Relaxed structures: Sr2ScNbO6

In Sr2ScNbO6, every Sr atom was replaced by Ca, Ba or Pb. Each began in the structure of Sr2ScNbO6, and the atoms and the lattice relaxed within its symmetry.

Sr2ScNbO6 (R-3), relaxed in HSE06 (our DFT code):
{"group": "R-3", "cell": {"a": 5.704, "c": 13.872}, "sites": [["Nb", "3a", 0, 0, 0], ["O", "18f", 0.0103, 0.5585, 0.7481], ["Sc", "3b", 0, 0, 0.5], ["Sr", "6c", 0, 0, 0.2496]]}

Sr2ScNbO6 (R-3), relaxed in vdW-DF3-opt2 (Quantum ESPRESSO):
{"group": "R-3", "cell": {"a": 5.722, "c": 13.865}, "sites": [["Nb", "3a", 0, 0, 0], ["O", "18f", 0.0092, 0.5618, 0.7485], ["Sc", "3b", 0, 0, 0.5], ["Sr", "6c", 0, 0, 0.2497]]}

Ca2ScNbO6 (R-3), unstable to distortion according to a learned potential, relaxed in PBEsol (our DFT code):
{"group": "R-3", "cell": {"a": 5.581, "c": 13.589}, "sites": [["Ca", "6c", 0, 0, 0.2403], ["Nb", "3a", 0, 0, 0], ["O", "18f", 0.0142, 0.5961, 0.7506], ["Sc", "3b", 0, 0, 0.5]]}

Ca2ScNbO6 (R-3), unstable to distortion according to a learned potential, relaxed in r2SCAN (our DFT code):
{"group": "R-3", "cell": {"a": 5.604, "c": 13.637}, "sites": [["Ca", "6c", 0, 0, 0.2424], ["Nb", "3a", 0, 0, 0], ["O", "18f", 0.0137, 0.5944, 0.7501], ["Sc", "3b", 0, 0, 0.5]]}

Ca2ScNbO6 (R-3), unstable to distortion according to a learned potential, relaxed in vdW-DF3-opt2 (Quantum ESPRESSO):
{"group": "R-3", "cell": {"a": 5.608, "c": 13.622}, "sites": [["Ca", "6c", 0, 0, 0.2425], ["Nb", "3a", 0, 0, 0], ["O", "18f", 0.0131, 0.5957, 0.7502], ["Sc", "3b", 0, 0, 0.5]]}

Ba2ScNbO6 (Fm-3m), relaxed in vdW-DF3-opt2 (Quantum ESPRESSO):
{"group": "Fm-3m", "cell": {"a": 8.241}, "sites": [["Ba", "8c", 0.25, 0.25, 0.25], ["Nb", "4a", 0, 0, 0], ["O", "24e", 0, 0, 0.2433], ["Sc", "4b", 0, 0, 0.5]]}

Pb2ScNbO6 (R-3), unstable to distortion according to a learned potential, relaxed in PBEsol (our DFT code):
{"group": "R-3", "cell": {"a": 5.736, "c": 13.867}, "sites": [["Nb", "3a", 0, 0, 0], ["O", "18f", 0.0113, 0.561, 0.749], ["Pb", "6c", 0, 0, 0.2476], ["Sc", "3b", 0, 0, 0.5]]}

Pb2ScNbO6 (R-3), unstable to distortion according to a learned potential, relaxed in r2SCAN (our DFT code):
{"group": "R-3", "cell": {"a": 5.757, "c": 13.955}, "sites": [["Nb", "3a", 0, 0, 0], ["O", "18f", 0.0119, 0.5595, 0.7489], ["Pb", "6c", 0, 0, 0.2472], ["Sc", "3b", 0, 0, 0.5]]}

Pb2ScNbO6 (R-3), unstable to distortion according to a learned potential, relaxed in vdW-DF3-opt2 (Quantum ESPRESSO):
{"group": "R-3", "cell": {"a": 5.763, "c": 13.949}, "sites": [["Nb", "3a", 0, 0, 0], ["O", "18f", 0.0108, 0.5601, 0.7488], ["Pb", "6c", 0, 0, 0.2483], ["Sc", "3b", 0, 0, 0.5]]}

Ca2ScNbO6 (R-3), held on the lattice of Sr2ScNbO6, relaxed in HSE06 (our DFT code):
{"group": "R-3", "cell": {"a": 5.704, "c": 13.872}, "sites": [["Ca", "6c", 0, 0, 0.2356], ["Nb", "3a", 0, 0, 0], ["O", "18f", 0.0189, 0.5931, 0.7507], ["Sc", "3b", 0, 0, 0.5]]}

Ca2ScNbO6 (R-3), held on the lattice of Sr2ScNbO6, relaxed in PBEsol (our DFT code):
{"group": "R-3", "cell": {"a": 5.693, "c": 13.806}, "sites": [["Ca", "6c", 0, 0, 0.234], ["Nb", "3a", 0, 0, 0], ["O", "18f", 0.0187, 0.5959, 0.7515], ["Sc", "3b", 0, 0, 0.5]]}

Ca2ScNbO6 (R-3), held on the lattice of Sr2ScNbO6, relaxed in r2SCAN (our DFT code):
{"group": "R-3", "cell": {"a": 5.719, "c": 13.888}, "sites": [["Ca", "6c", 0, 0, 0.2358], ["Nb", "3a", 0, 0, 0], ["O", "18f", 0.0183, 0.5942, 0.751], ["Sc", "3b", 0, 0, 0.5]]}

Ca2ScNbO6 (R-3), held on the lattice of Sr2ScNbO6, relaxed in vdW-DF3-opt2 (Quantum ESPRESSO):
{"group": "R-3", "cell": {"a": 5.722, "c": 13.865}, "sites": [["Ca", "6c", 0, 0, 0.2361], ["Nb", "3a", 0, 0, 0], ["O", "18f", 0.0176, 0.5957, 0.7511], ["Sc", "3b", 0, 0, 0.5]]}
